Relaxed structures: NbVO5

A uniaxial stress strained NbVO5 along [010]. Positive strain is tensile. Indices refer to the conventional cell of the ordered crystal (Cc). The atoms and the rest of the lattice relaxed, so that the only stress is the imposed one.

NbVO5 (Cc), relaxed in r2SCAN (VASP):
{"group": "Cc", "cell": {"a": 12.358, "b": 4.78, "c": 5.502, "beta": 104.61}, "sites": [["Nb", "4a", 0.1374, 0.2404, 0.2571], ["O", "4a", 0.1101, 0.435, 0.9636], ["O", "4a", 0.2109, 0.0803, 0.63], ["O", "4a", 0.301, 0.444, 0.3696], ["O", "4a", 0.3904, 0.0599, 0.0136], ["O", "4a", 0.4944, 0.3868, 0.7513], ["V", "4a", 0.3557, 0.2583, 0.7648]]}

NbVO5 (Cc), +1% uniaxial strain along [010], relaxed in r2SCAN (VASP):
{"group": "Cc", "cell": {"a": 12.328, "b": 4.828, "c": 5.486, "beta": 104.62}, "sites": [["Nb", "4a", 0.1379, 0.2412, 0.256], ["O", "4a", 0.1105, 0.4359, 0.9632], ["O", "4a", 0.2106, 0.0806, 0.63], ["O", "4a", 0.3014, 0.4442, 0.3699], ["O", "4a", 0.39, 0.0621, 0.0148], ["O", "4a", 0.4944, 0.3834, 0.7506], ["V", "4a", 0.3553, 0.2585, 0.7655]]}

NbVO5 (Cc), +1% uniaxial strain along [010], relaxed in PBEsol (VASP):
{"group": "Cc", "cell": {"a": 12.311, "b": 4.82, "c": 5.465, "beta": 104.48}, "sites": [["Nb", "4a", 0.1386, 0.2403, 0.258], ["O", "4a", 0.1112, 0.4382, 0.9652], ["O", "4a", 0.2106, 0.0805, 0.6296], ["O", "4a", 0.3009, 0.4442, 0.3695], ["O", "4a", 0.389, 0.0595, 0.0132], ["O", "4a", 0.4943, 0.3822, 0.7505], ["V", "4a", 0.3554, 0.2584, 0.764]]}

NbVO5 (Cc), +2% uniaxial strain along [010], relaxed in r2SCAN (VASP):
{"group": "Cc", "cell": {"a": 12.297, "b": 4.876, "c": 5.472, "beta": 104.63}, "sites": [["Nb", "4a", 0.1383, 0.2421, 0.2549], ["O", "4a", 0.1108, 0.4367, 0.9628], ["O", "4a", 0.2102, 0.0808, 0.63], ["O", "4a", 0.3017, 0.4445, 0.3702], ["O", "4a", 0.3896, 0.0643, 0.016], ["O", "4a", 0.4945, 0.3802, 0.7499], ["V", "4a", 0.3549, 0.2587, 0.7662]]}

NbVO5 (Cc), +2% uniaxial strain along [010], relaxed in PBEsol (VASP):
{"group": "Cc", "cell": {"a": 12.284, "b": 4.867, "c": 5.45, "beta": 104.45}, "sites": [["Nb", "4a", 0.139, 0.2413, 0.2575], ["O", "4a", 0.1116, 0.4392, 0.9651], ["O", "4a", 0.2102, 0.0805, 0.6296], ["O", "4a", 0.3014, 0.4448, 0.3696], ["O", "4a", 0.3886, 0.0612, 0.0141], ["O", "4a", 0.4944, 0.3787, 0.7497], ["V", "4a", 0.3549, 0.2583, 0.7644]]}

NbVO5 (Cc), +3% uniaxial strain along [010], relaxed in r2SCAN (VASP):
{"group": "Cc", "cell": {"a": 12.266, "b": 4.924, "c": 5.459, "beta": 104.62}, "sites": [["Nb", "4a", 0.1387, 0.2429, 0.254], ["O", "4a", 0.1112, 0.4376, 0.9626], ["O", "4a", 0.2099, 0.081, 0.63], ["O", "4a", 0.302, 0.4449, 0.3705], ["O", "4a", 0.3893, 0.0665, 0.017], ["O", "4a", 0.4945, 0.377, 0.7491], ["V", "4a", 0.3544, 0.2589, 0.7668]]}

NbVO5 (Cc), +3% uniaxial strain along [010], relaxed in PBEsol (VASP):
{"group": "Cc", "cell": {"a": 12.25, "b": 4.915, "c": 5.437, "beta": 104.45}, "sites": [["Nb", "4a", 0.1395, 0.2422, 0.2562], ["O", "4a", 0.112, 0.4401, 0.9648], ["O", "4a", 0.2098, 0.0808, 0.6296], ["O", "4a", 0.3017, 0.445, 0.37], ["O", "4a", 0.3882, 0.0637, 0.0154], ["O", "4a", 0.4944, 0.3754, 0.7489], ["V", "4a", 0.3544, 0.2586, 0.7652]]}

NbVO5 (Cc), +3% uniaxial strain along [010], other dimensions held, relaxed in r2SCAN (VASP):
{"group": "Cc", "cell": {"a": 12.358, "b": 4.924, "c": 5.502, "beta": 104.6}, "sites": [["Nb", "4a", 0.1384, 0.243, 0.2564], ["O", "4a", 0.1124, 0.4395, 0.9677], ["O", "4a", 0.2101, 0.0796, 0.6293], ["O", "4a", 0.3021, 0.447, 0.3695], ["O", "4a", 0.3886, 0.0654, 0.0133], ["O", "4a", 0.4946, 0.3737, 0.7483], ["V", "4a", 0.3539, 0.2583, 0.7656]]}

NbVO5 (Cc), +3% uniaxial strain along [010], other dimensions held, relaxed in PBEsol (VASP):
{"group": "Cc", "cell": {"a": 12.343, "b": 4.915, "c": 5.48, "beta": 104.49}, "sites": [["Nb", "4a", 0.1392, 0.2423, 0.2585], ["O", "4a", 0.1132, 0.4419, 0.9696], ["O", "4a", 0.21, 0.0793, 0.6288], ["O", "4a", 0.3017, 0.447, 0.3691], ["O", "4a", 0.3875, 0.0626, 0.0117], ["O", "4a", 0.4944, 0.3718, 0.7483], ["V", "4a", 0.354, 0.2579, 0.764]]}
